Crystal record: Ba2MnTaO6 (P4/mmm)

Ba2MnTaO6 was modelled from Ba2FeTaO6 (Pmm2; itself made from BaTiO3 by substitution) by replacing Fe by Mn.

Method
PBE: plane-wave DFT (VASP), gave the structure
PET-OMat-S: machine-learned potential, relaxed for itself

Computing times, on virtual CPUs of a shared server
Method | k-points | Work | Runs | Total CPU time
PBE (VASP) | 8×4×8 | 5 cells of 10 atoms, relaxed | 32 | 3.4 h
revTPSS (VASP) | 8×4×8 | 5 cells of 10 atoms, fixed geometry | 21 | 6.2 h
PET-OMat-S | n/a | 5 cells of 10 atoms, relaxed, with phonons and elastic constants | 146 | 1.1 min
This crystal was computed as one of a series. A total includes any relaxation, mostly from another method's geometry, and further runs for band edges, spin states, other properties or references, whose cells and meshes can differ.

The density of states is a broadened average over interpolated bands, and can be 20% or more from the value at the Fermi level itself. PBE often misses the gap of magnetic compounds like this one. The formation energy's elemental references include antiferromagnetic fcc Mn. Bulk Ba2MnTaO6 was computed with parallel spins. At its relaxed geometry under PBE, one antiparallel start ends about 120 meV per magnetic atom higher, and no other order was tried.

Properties
Property | PBE | PET-OMat-S
Formation energy (eV/atom) | −2.709 | n/a
Spin moment per atom (μB) | 0.40 | n/a
Volume per atom (Å³) | 13.71 | 14.06
Bulk modulus (GPa) | n/a | 124
Density of states at E_F (states/eV per atom) | 0.07 | n/a

It has no band gap in PBE, and the states at the Fermi level are mainly Mn d and O p.

Stability
At 0 K, PET-OMat-S finds no imaginary vibration in a supercell of 40 atoms.

Structure
The crystal is tetragonal (P4/mmm). Its primitive cell in POSCAR format:
Ba2MnTaO6
1.0
4.0426 0 0
0 8.3877 0
0 0 4.0426
O Mn Ba Ta
6 1 2 1
Direct
0.5 0 0.928
0 0.2359 0.928
0 0 0.428
0.5 0.5 0.928
0 0.7641 0.928
0 0.5 0.428
0 0.5 0.928
0.5 0.2738 0.428
0.5 0.7262 0.428
0 0 0.928